Relaxed structures from a DFT study of interstitial Ta in BaTiO3 (P4mm)

They can include metastable forms and reference structures, such as a clean host or a free molecule. Learned potentials proposed many of the starting structures, and made any amorphous part.

A periodic cell (Ba12O36TaTi12, charge +3), relaxed in r2SCAN:
61
Lattice="-3.972 -7.944 -4.1134 3.972 -7.944 4.1134 -7.944 3.972 4.1134" pbc="T T T"
Ti -6.078 -5.824 -2.191
O -1.997 -11.891 -2.04
O -3.955 -9.881 -2.007
O -5.911 -7.935 -1.994
Ta -3.968 -7.943 -1.995
O -2.024 -7.931 -1.976
O -7.922 -5.957 -2.028
O -3.965 -5.999 -1.957
O -2.004 -3.972 -2.027
Ba -3.958 -11.826 -0.019
Ba -7.877 -7.932 -0.043
Ba -0.049 -7.921 -0.028
Ba -7.967 -3.959 -0.029
Ba -3.974 -4.027 -0.013
O -1.978 -13.874 0.116
O -5.91 -9.879 0.113
O -9.906 -5.95 0.085
O -5.928 -2.005 0.123
O -1.977 -1.987 0.106
O -1.974 -9.916 0.2
O -5.962 -5.937 0.173
O -1.964 -5.929 0.19
Ba -3.922 -7.889 0.789
Ti -5.939 -9.905 1.942
Ti -9.798 -6.071 1.897
Ti -2.101 -2.096 1.923
Ti -5.955 -1.961 1.944
Ti -9.812 -1.852 1.921
O -5.893 -11.926 2.002
Ti -1.913 -9.943 2.025
O 1.892 -7.929 1.963
Ti -5.954 -5.857 2.009
Ti -1.85 -5.918 2.029
O -1.966 -11.925 2.135
O 0.02 -9.977 2.129
O -7.972 -5.937 2.115
O 0.025 -5.883 2.102
O -5.999 -3.926 2.135
O -1.949 -3.936 2.124
O -7.953 -1.956 2.082
O -3.953 -1.984 2.093
O -5.918 0.009 2.067
O -3.966 -9.981 2.212
O -6.021 -7.955 2.2
O -1.863 -7.93 2.228
O -4.01 -5.837 2.229
Ba -7.927 0.062 4.048
Ba -7.951 -7.969 4.066
Ba -3.944 -7.915 4.134
Ba 0.054 -7.938 4.076
Ba -3.974 -3.953 4.054
O -5.99 -1.923 4.15
O -5.983 -9.941 4.237
O -6.029 -5.961 4.188
O -1.916 -5.938 4.171
Ti -6.027 -5.956 5.988
Ti -1.967 -5.986 5.991
Ti -5.97 -1.948 5.958
O -3.961 -6.029 6.078
O -4.017 -1.917 6.092
Ba -3.989 -3.974 7.516

A periodic cell (Ba12O36TaTi12, charge +1), relaxed in r2SCAN:
61
Lattice="-3.972 -7.944 -4.1134 3.972 -7.944 4.1134 -7.944 3.972 4.1134" pbc="T T T"
Ta -3.556 -7.503 -2.433
O -3.849 -9.615 -2.081
Ti -6.03 -5.863 -2.118
O -5.643 -7.842 -2.014
O -7.923 -5.972 -2.044
O -1.803 -8.036 -1.798
Ti -1.889 -5.852 -1.788
O -4.067 -5.745 -1.752
Ba -7.895 -7.923 -0.057
Ba -3.933 -11.883 -0.039
O -5.888 -9.88 0.039
Ba 0.018 -7.961 0.027
Ba -7.993 -3.931 0.002
O -1.967 -1.964 0.03
O -1.919 -13.905 0.126
O -9.902 -5.928 0.062
O -1.933 -5.887 0.137
Ba -3.997 -3.921 0.078
O -5.935 -1.97 0.086
O -2.01 -9.979 0.169
O -6.012 -5.967 0.164
Ba -3.975 -7.946 0.423
Ti -5.977 -9.96 1.854
Ti -1.972 -1.975 1.919
Ti -1.964 -9.973 2.026
Ti -9.829 -6.037 1.951
Ti -5.989 -5.918 2.019
Ti -5.991 -1.944 1.973
O -5.881 0.014 2.042
O -0.01 -9.957 2.093
O -1.938 -7.911 2.128
O -7.934 -5.993 2.123
Ti -1.933 -5.969 2.088
O -3.928 -5.919 2.136
O 0.03 -5.916 2.097
O -5.938 -3.958 2.101
O 1.962 -3.953 2.053
O -1.865 -3.856 2.087
O -7.877 -1.946 2.066
O -3.845 -1.894 2.079
O -2.033 -11.888 2.151
O -4.032 -9.941 2.19
O -5.969 -7.998 2.165
Ba -3.964 -3.956 3.97
Ba -7.936 -8.026 4.078
Ba -3.978 -7.967 4.095
Ba 0.044 -7.94 4.061
O -6.004 -5.984 4.131
O -1.92 -5.944 4.117
O -5.966 -1.914 4.114
Ba -7.91 0.066 4.073
O -6.385 -10.325 4.507
Ti -6.053 -6.051 5.984
O -3.926 -6.075 5.998
Ti -1.946 -6 6.001
O -6.053 -3.932 6.008
Ti -5.99 -1.959 5.968
O -1.957 -3.981 6.08
O -3.989 -1.968 6.083
O -5.964 -7.897 6.154
Ba -4.144 -4.17 7.435

A periodic cell (Ba12O36TaTi12, charge +5), relaxed in r2SCAN:
61
Lattice="-3.972 -7.944 -4.1134 3.972 -7.944 4.1134 -7.944 3.972 4.1134" pbc="T T T"
Ta -3.963 -7.471 -2.435
O -3.959 -9.547 -2.178
O -2.023 -3.988 -2.037
O -2.132 -7.934 -1.761
Ti -6.129 -5.819 -1.808
Ti -1.8 -5.815 -1.83
O -5.783 -7.929 -1.746
O -3.959 -6.022 -1.323
Ba -3.916 -11.91 -0.021
O -5.881 -9.969 0.048
O -9.894 -5.94 0.111
O -6.114 -5.932 0.139
O -1.826 -5.903 0.139
Ba -8.073 -3.91 0.051
Ba -3.94 -3.905 0.092
O -5.918 -1.988 0.093
O -1.969 -1.953 0.088
O -2.029 -9.984 0.205
Ba -3.946 -8.011 0.474
O -1.394 -14.271 0.583
Ti -5.974 -9.971 1.825
Ti -9.853 -6.028 1.942
Ti -1.976 -2.026 1.94
Ti -5.881 -1.938 1.915
Ti -1.979 -9.971 2.022
Ti -1.818 -5.994 2.033
Ti -5.954 -5.877 2.026
O -7.948 -1.956 2.042
O -5.891 -0.012 2.033
O 0.01 -9.981 2.069
O -6.011 -8.079 2.149
O -1.908 -7.926 2.141
O 0.074 -5.956 2.146
O -8.011 -5.943 2.134
O -4.025 -5.945 2.09
O -5.977 -3.977 2.1
O 1.938 -3.979 2.084
O -1.856 -3.901 2.093
O -3.922 -1.947 2.09
O -1.965 -11.939 2.165
O -4.001 -10.006 2.202
Ba -3.94 -4.006 3.935
Ba -7.983 -8.056 4.05
Ba -3.983 -7.979 4.053
Ba 0.131 -7.946 4.066
O -6.032 -6.03 4.11
O -1.909 -5.985 4.075
Ba -7.974 -4.025 4.078
O -5.997 -1.956 4.076
Ba -3.96 -0.005 4.102
Ba -7.88 0.095 4.079
O -6.538 -10.301 4.674
Ti -5.94 -2.017 5.844
O -3.92 -6.131 5.932
Ti -6.1 -6.028 5.92
Ti -1.952 -6.045 5.893
O -6.027 -3.997 6.011
O 0.027 -5.985 6.116
O -1.924 -4.047 6.074
O -4.021 -2.046 6.075
Ba -3.991 -4.283 7.39

A periodic cell (Ba12O36TaTi12, charge +2, atomic moments summing to 0.9 μB), relaxed in r2SCAN:
61
Lattice="-3.972 -7.944 -4.1134 3.972 -7.944 4.1134 -7.944 3.972 4.1134" pbc="T T T"
Ta -3.63 -7.593 -2.34
O -3.873 -9.64 -2.064
Ti -6.055 -5.848 -2.122
O -2.002 -11.897 -2.048
O -5.674 -7.857 -2.006
O -7.92 -5.975 -2.043
O -1.821 -8.046 -1.778
Ti -1.853 -5.829 -1.808
O -4.071 -5.814 -1.714
Ba -7.894 -7.923 -0.067
Ba -3.93 -11.871 -0.048
O -5.883 -9.874 0.024
Ba 0.012 -7.969 0.018
Ba -8.015 -3.925 -0.001
O -1.945 -1.952 0.035
O -9.9 -5.92 0.086
O -1.926 -5.899 0.116
Ba -3.996 -3.933 0.066
O -5.929 -1.957 0.094
O -1.92 -13.898 0.153
O -1.999 -9.975 0.19
O -6.017 -5.962 0.174
Ba -3.966 -7.924 0.466
Ti -5.97 -9.946 1.822
Ti -9.821 -6.038 1.941
Ti -1.99 -1.985 1.898
Ti -5.977 -1.947 1.948
O 1.978 -11.888 2.049
Ti -1.954 -9.977 2.016
Ti -6.009 -5.902 2.006
O -5.887 0.029 2.044
O -0.009 -9.97 2.095
O -1.928 -7.894 2.135
O -7.927 -6.002 2.131
Ti -1.927 -5.965 2.069
O -3.903 -5.906 2.131
O 0.027 -5.893 2.076
O -5.951 -3.953 2.104
O -1.878 -3.859 2.08
O -7.894 -1.93 2.059
O -3.863 -1.899 2.066
O -2.026 -11.897 2.17
O -4.013 -9.94 2.184
O -5.96 -8.015 2.179
Ba -3.961 -3.952 3.949
Ba 0.065 -7.935 4.049
Ba -7.936 -8.046 4.079
Ba -3.968 -7.959 4.092
O -5.986 -5.983 4.145
O -1.908 -5.947 4.106
O -5.969 -1.911 4.104
Ba -7.899 0.09 4.075
O -6.42 -10.369 4.598
Ti -5.996 -1.956 5.931
O -3.923 -6.077 6.003
Ti -6.041 -6.038 5.975
Ti -1.956 -6.01 5.97
O -6.078 -3.927 6.014
O -3.982 -1.951 6.046
O -1.939 -3.981 6.065
Ba -4.093 -4.092 7.399

A periodic cell (Ba12O36TaTi12, charge +4, atomic moments summing to 0.8 μB), relaxed in r2SCAN:
61
Lattice="-3.972 -7.944 -4.1134 3.972 -7.944 4.1134 -7.944 3.972 4.1134" pbc="T T T"
Ta -3.962 -7.901 -2.217
Ti -6.093 -5.81 -2.093
O -2.005 -11.901 -2.017
O -7.937 -5.966 -2.011
O -2.011 -3.957 -2.008
O -3.952 -9.802 -1.888
O -5.851 -7.925 -1.861
O -2.067 -7.927 -1.864
O -3.962 -6.026 -1.816
Ba -3.945 -11.874 -0.012
Ba -7.918 -7.916 -0.027
Ba -3.968 -3.971 0.006
Ba -7.996 -3.938 -0.019
O -5.922 -9.897 0.08
O -5.977 -5.929 0.147
O -5.936 -1.981 0.115
O -1.9 -13.958 0.221
O -1.964 -9.934 0.178
O -9.969 -5.891 0.181
O -1.947 -5.917 0.153
O -1.912 -1.908 0.175
Ba -3.93 -7.895 0.589
Ti -5.932 -9.893 1.894
Ti -5.955 -1.944 1.935
Ti -1.934 -9.929 2.006
Ti -9.791 -6.072 1.988
Ti -5.947 -5.863 1.984
Ti -1.875 -5.944 1.999
Ti -2.099 -2.094 1.991
Ti -9.797 -1.831 2.018
O -1.967 -11.91 2.148
O 0.023 -9.961 2.121
O -7.959 -5.94 2.12
O 0.031 -5.906 2.104
O -5.98 -3.941 2.114
O -1.939 -3.936 2.118
O -7.948 -1.955 2.089
O -3.956 -1.965 2.098
O -5.926 0.012 2.074
O -3.969 -9.95 2.165
O -5.986 -7.975 2.155
O -1.9 -7.926 2.172
O -3.987 -5.892 2.164
Ba -3.978 -3.97 3.999
Ba -7.947 -8.006 4.073
Ba -3.96 -7.935 4.09
Ba 0.073 -7.939 4.073
O -1.922 -5.963 4.145
Ba -7.969 -3.954 4.084
O -5.995 -1.92 4.14
Ba -7.932 0.094 4.072
O -6.019 -5.982 4.161
O -6.052 -10.002 4.329
Ti -5.984 -1.954 5.934
Ti -6.038 -5.965 5.956
O -3.961 -6.038 6.046
Ti -1.971 -5.998 5.951
O -6.043 -3.962 6.048
O -1.916 -3.995 6.088
O -4.008 -1.92 6.07
Ba -3.984 -3.99 7.415

A periodic cell (Ba12O36TaTi12, charge +5), relaxed in r2SCAN:
61
Lattice="-3.972 -7.944 -4.1134 3.972 -7.944 4.1134 -7.944 3.972 4.1134" pbc="T T T"
Ti -6.028 -5.914 -2.175
O -3.981 -9.941 -1.985
O -5.948 -7.945 -2.017
O -7.899 -5.958 -2.005
O -3.951 -5.93 -1.973
O -1.929 -11.893 -1.914
O -1.99 -7.923 -1.949
O -1.987 -3.988 -1.791
Ba -3.962 -11.892 0.039
O -5.943 -9.94 0.043
Ti -1.965 -4.124 0.032
Ba -7.996 -3.972 0.016
Ba -4.524 -3.893 0.042
Ba -0.007 -0.029 0.01
O -1.979 -13.902 0.121
Ba -0.012 -11.892 0.065
O -2.003 -9.871 0.123
Ba -7.898 -7.881 0.084
Ba -3.992 -7.871 0.082
Ba -0.007 -7.876 0.061
O -2.031 -5.907 0.108
O -1.98 -2.179 0.108
O -6 -5.966 0.228
O -9.832 -5.9 0.182
O -6.054 -1.94 0.182
O -1.984 -4.002 1.947
Ti -10.014 -2.117 1.949
Ti -2.098 -9.91 1.966
Ti 1.882 -9.813 2.01
Ti -6.068 -1.916 2.049
O -5.926 -11.928 2.116
O -2.039 -11.889 2.094
Ti -6.021 -9.863 2.135
O -3.966 -9.896 2.117
Ti -9.827 -5.935 2.127
Ti -5.962 -5.909 2.089
O 0.001 -5.931 2.148
Ti 1.958 -5.941 2.071
O -3.948 -2.019 2.121
O -5.878 0.002 2.149
O -7.901 -9.947 2.154
O 0.006 -9.929 2.171
O -5.966 -7.984 2.166
O 1.99 -7.952 2.194
O -1.993 -7.916 2.159
O -7.957 -5.936 2.227
O -3.963 -5.94 2.182
O -5.998 -3.979 2.193
O -7.959 -1.925 2.204
Ta -1.989 -1.907 2.21
Ti -2.015 -6.075 2.304
O -5.966 -9.938 4.211
Ba -0.03 -7.966 4.171
Ba -4.026 -7.936 4.21
O -1.976 -5.933 4.183
Ba -4.036 -3.951 4.187
Ba -7.377 0.133 4.193
O -5.97 -5.966 4.3
O -5.918 -1.975 4.32
Ti -2.01 -5.861 6.149
O -3.888 -5.973 6.272

A periodic cell (Ba12O36TaTi12, charge +3), relaxed in r2SCAN:
61
Lattice="-3.972 -7.944 -4.1134 3.972 -7.944 4.1134 -7.944 3.972 4.1134" pbc="T T T"
Ba -3.942 -8.043 -4.013
Ti -5.922 -6.003 -2.149
O -3.893 -10.057 -1.954
O -3.878 -6.075 -1.965
O -1.898 -4.078 -1.961
Ti -1.929 -6.01 -1.934
Ba -3.886 -11.979 -0.021
Ba -3.958 -8.042 -0.003
Ba -3.939 -4.048 0.014
O -9.898 -6.013 0.133
O -1.935 -6.026 0.096
Ba -7.862 -4.132 0.053
O -5.964 -2.077 0.096
O -1.909 -2.071 0.069
O -1.967 -13.934 0.158
O -1.917 -10.025 0.181
O -5.909 -6.113 0.167
Ba 0.024 -11.929 0.422
O -6.322 -9.564 0.474
Ti -7.556 -8.314 1.764
Ti -5.986 -2.089 1.926
Ti -1.987 -2.068 1.862
Ti -1.917 -9.966 2.029
Ti -9.922 -6.011 1.98
Ti -5.855 -5.971 2.024
Ti -1.992 -6.027 2.014
O -3.932 -2.07 2.019
O -6.01 -0.058 1.98
O -3.9 -10.001 2.102
O -9.625 -8.071 2.108
O -1.94 -7.971 2.129
O -7.827 -6.282 2.099
O -3.899 -5.995 2.118
O 0.075 -5.971 2.107
O -5.945 -4.055 2.116
O -1.929 -0.094 2.068
O -1.931 -12.002 2.196
O 0.054 -9.972 2.187
O 2.047 -7.989 2.161
O -9.811 -4.126 2.174
O -1.934 -3.988 2.152
O -7.891 -2.093 2.164
Ta -5.818 -10.079 2.314
O -7.952 -10.017 2.474
O -5.84 -7.943 2.486
Ba -4.115 0.076 3.474
Ba 0.028 -7.998 4.037
Ba -7.902 -4.067 4.137
Ba -3.936 -3.955 4.093
Ba -7.869 -0.071 4.118
Ba -3.894 -7.97 4.188
O -1.958 -5.971 4.155
O -5.857 -10.07 4.278
O -5.904 -5.958 4.291
O -5.841 -2.034 4.257
Ti -2.013 -5.976 5.99
Ti -5.87 -5.972 6.119
O 0.027 -5.935 6.119
Ti -5.999 -2.098 6.111
O -3.928 -5.987 6.226
O -1.965 -4.045 6.173

A periodic cell (Ba12O36TaTi12, charge +1), relaxed in r2SCAN:
61
Lattice="-3.972 -7.944 -4.1134 3.972 -7.944 4.1134 -7.944 3.972 4.1134" pbc="T T T"
Ba -3.941 -8.048 -4.002
Ti -5.902 -6.011 -2.127
O -3.901 -6.067 -1.953
O -1.9 -4.057 -1.964
O -3.905 -10.038 -1.936
Ti -1.915 -6.021 -1.925
Ba -3.881 -11.982 -0.005
Ba -3.951 -8.035 0.017
Ba -7.869 -4.118 0.049
Ba -3.929 -4.05 0.022
O -1.968 -13.934 0.148
O -9.902 -6.013 0.133
O -1.94 -6.021 0.094
O -5.968 -2.084 0.073
O -1.916 -2.066 0.082
O -1.92 -10.024 0.151
O -5.939 -6.105 0.151
Ba 0.028 -11.924 0.415
O -6.301 -9.6 0.421
Ti -7.574 -8.326 1.763
Ti -5.967 -2.089 1.94
Ti -1.969 -2.066 1.894
Ti -9.895 -6.015 2.023
Ti -5.848 -5.984 2.039
Ti -1.961 -6.018 2.044
O -3.945 -2.065 2.026
O -6 -0.065 1.958
O -3.901 -10.009 2.101
Ti -1.93 -9.969 2.052
O -9.647 -8.069 2.106
O -1.934 -7.989 2.119
O -7.84 -6.264 2.14
O -3.904 -5.981 2.115
O 0.062 -5.98 2.116
O -5.945 -4.05 2.097
O -1.924 -3.977 2.149
O -1.925 -0.079 2.061
O -1.922 -12.003 2.177
O 0.061 -9.98 2.182
O 2.037 -8.01 2.151
O -9.81 -4.107 2.163
O -7.894 -2.078 2.174
Ta -5.848 -10.054 2.306
O -7.967 -10.088 2.433
O -5.792 -7.936 2.421
Ba -4.121 0.088 3.472
Ba 0.038 -7.995 4.039
O -1.972 -5.977 4.147
Ba -7.898 -4.062 4.146
Ba -3.936 -3.964 4.094
Ba -7.869 -0.071 4.127
Ba -3.893 -7.974 4.189
O -5.868 -2.049 4.235
O -5.878 -10.055 4.273
O -5.905 -5.956 4.27
Ti -2.012 -5.967 6.018
Ti -5.88 -5.981 6.13
O 0.018 -5.932 6.124
Ti -5.965 -2.096 6.12
O -3.92 -5.992 6.243
O -1.963 -4.046 6.157

A periodic cell (Ba12O36TaTi12, charge +5), relaxed in r2SCAN:
61
Lattice="-3.972 -7.944 -4.1134 3.972 -7.944 4.1134 -7.944 3.972 4.1134" pbc="T T T"
Ba -3.939 -8.035 -4.016
Ti -5.916 -5.998 -2.174
O -3.914 -10.051 -1.958
O -3.88 -6.067 -1.967
O -1.873 -8.083 -1.939
Ti -1.926 -6.013 -1.936
Ba -3.967 -8.035 -0.015
Ba -3.935 -4.053 0.011
O -1.903 -2.079 0.043
O -1.961 -13.927 0.141
O -1.935 -6.034 0.094
Ba -7.843 -4.171 0.068
O -5.973 -2.085 0.095
O -1.916 -10.024 0.191
O -5.936 -6.155 0.222
O -9.896 -6.02 0.153
Ba 0.042 -11.93 0.464
O -6.394 -9.488 0.582
Ti -7.677 -8.221 1.798
Ti -1.976 -2.075 1.822
Ti -5.988 -2.095 1.899
Ti -1.87 -9.942 2.018
Ti 1.93 -6.096 2.001
Ti -9.949 -5.979 1.979
Ti -1.973 -6.016 1.99
Ti -5.815 -5.945 2.042
O -3.922 -2.076 2.011
O -6.001 -0.043 1.955
O -3.918 -9.985 2.1
O -9.607 -8.057 2.107
O -1.936 -7.982 2.126
O -7.846 -6.297 2.121
O -3.919 -6.045 2.122
O 0.074 -5.988 2.097
O -5.935 -4.074 2.119
O -1.941 -4.016 2.131
O -1.927 -0.103 2.053
O -1.945 -12.012 2.202
O 0.055 -9.963 2.189
O -7.866 -2.098 2.164
O -9.827 -0.116 2.152
Ta -5.767 -10.132 2.326
O -7.906 -9.897 2.53
O -5.999 -7.989 2.545
Ba -4.087 0.052 3.441
Ba 0.036 -8 4.03
O -1.967 -5.972 4.14
Ba -7.896 -4.067 4.124
Ba 0.1 -4.04 4.08
Ba -3.923 -3.941 4.078
Ba -7.859 -0.074 4.104
Ba -3.91 -7.98 4.172
O -5.828 -10.092 4.269
O -5.897 -5.956 4.295
O -5.817 -2.02 4.292
Ti -2.014 -6.023 5.949
Ti -5.844 -5.965 6.113
O 0.006 -5.938 6.103
O -3.906 -5.982 6.209
O -1.97 -4.032 6.164
O -5.856 -4.012 6.271

A periodic cell (Ba12O36TaTi12, charge +4, atomic moments summing to 0.9 μB), relaxed in r2SCAN:
61
Lattice="-3.972 -7.944 -4.1134 3.972 -7.944 4.1134 -7.944 3.972 4.1134" pbc="T T T"
Ba -3.949 -7.981 -4.072
Ti -2.072 -9.881 -2.138
Ti -5.911 -5.998 -2.143
O -3.925 -10.013 -1.983
O -1.928 -8.016 -1.965
O -1.891 -11.975 -1.936
O -3.903 -6.065 -1.929
O -1.865 -4.059 -1.913
Ba -3.877 -11.989 -0.01
Ba -3.932 -7.995 -0.008
Ba -7.877 -4.11 0.023
Ba -3.908 -4.036 0.031
O -1.911 -13.944 0.145
O -1.915 -6.047 0.122
O -5.957 -2.072 0.121
O -1.895 -2.068 0.093
O -5.92 -9.985 0.176
O -1.944 -9.994 0.203
O -5.935 -6.075 0.174
O -9.875 -6.033 0.169
Ba 0.083 -11.957 0.64
Ti -5.961 -2.083 1.924
Ti -1.941 -2.081 1.908
Ti -1.897 -9.904 2.036
Ti -1.925 -6 1.964
Ti -5.801 -5.933 1.983
O -3.925 -2.119 2.033
O -5.966 -0.065 2.041
Ta -5.833 -10.073 2.074
O 2.073 -7.989 2.148
Ti -7.974 -7.938 2.107
O -3.934 -6.036 2.118
O 0.059 -6.032 2.12
O -5.927 -4.057 2.127
O -1.92 -4.063 2.107
Ti -9.83 -2.065 2.058
O -7.896 -2.098 2.132
O -1.904 -0.113 2.062
O -3.956 1.943 2.059
O -5.942 -11.979 2.152
O -1.971 -12.025 2.202
O -3.938 -9.974 2.175
O 0.033 -9.951 2.218
O -7.905 -9.88 2.175
O -6.026 -8 2.208
O -1.954 -7.999 2.157
O -7.906 -6.078 2.195
Ba -3.925 -0.104 3.557
Ba -3.926 -7.98 4.147
Ba 0.047 -8.009 4.08
Ba -7.895 -4.084 4.126
Ba -3.924 -4.021 4.083
Ba -7.857 -0.077 4.107
O -5.908 -9.998 4.237
O -1.955 -5.987 4.215
O -5.898 -6.023 4.315
O -5.89 -2.049 4.264
Ti -1.947 -6.05 6.027
Ti -6.015 -2.159 6.084
Ti -5.804 -6.006 6.153
O -3.908 -5.993 6.249

A periodic cell (Ba26O78TaTi26, charge +5), relaxed in r2SCAN:
131
Lattice="11.9159 3.972 0 0 11.9159 -4.1134 3.972 0 12.3402" pbc="T T T"
Ti 9.915 9.912 -2.16
Ti 1.935 9.966 -2.196
Ti 9.912 13.849 -2.158
Ti 6.049 10.045 -2.097
O 0.038 5.989 -2.024
O 2.279 7.887 -2.047
O 4.024 9.646 -2.029
O 7.942 9.89 -1.982
O 2.054 11.831 -2.018
O 5.927 11.876 -2.006
O 9.943 11.883 -1.997
O 11.991 13.801 -2.02
O 7.969 13.852 -2.023
O 3.961 6.052 -1.606
O 5.869 7.952 -1.579
Ba 11.911 7.929 -0.004
Ba 3.954 11.916 -0.006
Ba 7.977 11.933 -0.008
Ba 11.934 11.919 -0.005
O 1.997 1.954 0.111
O 5.959 1.978 0.114
Ba 3.924 3.918 0.077
Ba 8.039 3.882 0.074
O 6.032 5.868 0.112
O 9.927 5.947 0.094
Ba 8.012 7.986 0.086
O 1.999 9.91 0.142
O 9.958 9.935 0.112
O 5.944 9.992 0.15
O 9.954 13.911 0.113
O 1.936 5.962 0.16
Ba 3.926 7.996 0.451
Ti 1.978 1.992 1.943
Ti 9.952 5.928 1.936
Ti 9.961 9.941 1.95
Ti 9.931 13.895 1.949
Ti 5.935 2.024 1.954
Ti 1.934 5.954 1.992
Ti 1.949 9.995 1.988
Ti 5.977 10.024 1.987
O 3.981 1.951 2.109
O 1.984 3.926 2.101
O 5.972 3.924 2.111
O 9.968 3.921 2.081
O 4.001 5.918 2.114
O 7.958 5.917 2.109
O 11.941 5.907 2.078
Ti 5.971 5.953 2.114
O 5.975 7.895 2.113
O 9.948 7.929 2.086
O 7.945 9.948 2.095
O 11.915 9.914 2.122
O 9.949 11.938 2.085
O 5.968 11.952 2.111
O 11.904 13.929 2.115
O 1.956 7.924 2.164
O 3.956 9.97 2.153
Ba 7.945 7.965 3.969
Ba 7.962 11.943 4.044
Ba 3.944 11.965 4.046
Ba 3.936 3.932 4.077
Ba 7.966 3.923 4.065
Ba 11.936 3.938 4.06
O 5.946 5.904 4.122
O 9.96 5.926 4.123
Ba 11.933 7.927 4.052
Ba 3.932 7.96 4.111
O 5.926 9.992 4.126
O 9.972 9.957 4.147
Ba 11.941 11.932 4.068
O 1.957 1.967 4.233
O 5.964 1.973 4.215
O 13.901 9.906 4.223
O 9.937 13.904 4.243
O 13.868 13.939 4.223
Ti 9.932 5.938 5.906
Ti 5.861 10.025 5.934
Ti 5.959 1.988 6.041
Ti 5.91 5.893 5.981
O 5.873 7.963 6.021
Ti 9.978 9.927 5.951
O 7.951 10.029 6.04
O 7.938 5.961 6.099
Ti 13.89 5.982 6.065
O 9.93 7.965 6.103
Ti 13.886 9.929 6.05
Ti 9.941 13.795 6.069
Ti 13.872 13.924 6.058
O 3.965 1.997 6.197
O 7.949 2.017 6.206
O 5.957 3.997 6.185
O 9.926 4.036 6.25
O 13.872 3.986 6.226
O 3.991 5.939 6.193
O 13.88 7.946 6.219
O 11.91 9.936 6.2
O 3.97 9.972 6.164
O 5.941 11.946 6.167
O 9.955 11.909 6.214
O 13.912 11.918 6.202
O 11.913 13.921 6.233
O 11.858 5.977 6.251
Ba 7.772 8.1 7.502
Ba 3.97 7.935 8.146
Ba 3.963 3.968 8.157
Ba 7.95 4.001 8.155
Ba 11.936 3.967 8.169
Ba 11.891 7.946 8.171
Ba 3.972 11.908 8.181
Ba 7.951 11.895 8.173
Ba 11.938 11.91 8.18
O 5.977 2.031 8.333
O 13.902 5.974 8.347
O 5.959 9.925 8.304
O 13.895 9.918 8.349
O 13.937 13.863 8.34
O 6.044 5.976 8.372
O 9.906 9.828 8.42
O 9.444 6.459 8.767
Ti 8.176 7.732 9.997
Ti 6.02 1.977 10.155
Ti 5.852 5.862 10.208
Ti 14.025 5.967 10.184
O 3.99 2.014 10.322
O 7.955 1.98 10.333
O 6.006 3.996 10.349
O 9.911 3.963 10.297
O 13.892 3.993 10.338
O 11.926 5.992 10.299
O 13.921 7.956 10.345
Ta 10.081 5.812 10.516
